Monoclinic PtPdTe2S2 from first principles

This crystal was modelled from PtPdTe2Se2 (Pm; itself made from PdTeSe by substitution) by replacing Se by S.

Method
GPAW relaxed the cell in PBE+D3(BJ), with GPAW's PBE PAW data sets, plane waves to 500 eV, Gaussian smearing of 0.1 eV, D3(BJ) dispersion.

Computing times, on virtual CPUs of a shared server
Method | k-points | One run
PBE+D3(BJ) (GPAW) | 7×9×5 | 3.8 min on 2 CPUs
r2SCAN (VASP) | 7×9×5 | not given
One run is the wall time to compute the 6-atom cell from scratch, at fixed geometry with those k-points, plus any analysis of its bands, orbitals and charges, which differs between methods.

The density of states is a broadened average over interpolated bands, and can be 20% or more from the value at the Fermi level itself. The formation energy's elemental references include the S8 molecule.

Properties
Method | Formation energy (eV/atom) | Volume per atom (Å³) | Density of states within 0.4 eV of E_F (states/eV per atom)
PBE+D3(BJ) | −0.371 | 19.92 | 0.35

It has no band gap in PBE+D3(BJ), and the states at the Fermi level are mainly Te p, Pd d and S p. Local-orbital optB88-vdW in the program SIESTA disagrees on the volume per atom, giving 22.06 Å³.

Structure
Monoclinic, Pm (No. 6), with a = 4.711 Å, b = 3.824 Å, c = 6.634 Å, β = 90.5°
S 1b (0.262, 1/2, 0.664), 1a (0.273, 0, 0.179)
Pd 1a (0.022, 0, 0.832)
Te 1b (0.720, 1/2, 0.996), 1a (0.708, 0, 0.495)
Pt 1b (0.015, 1/2, 0.334)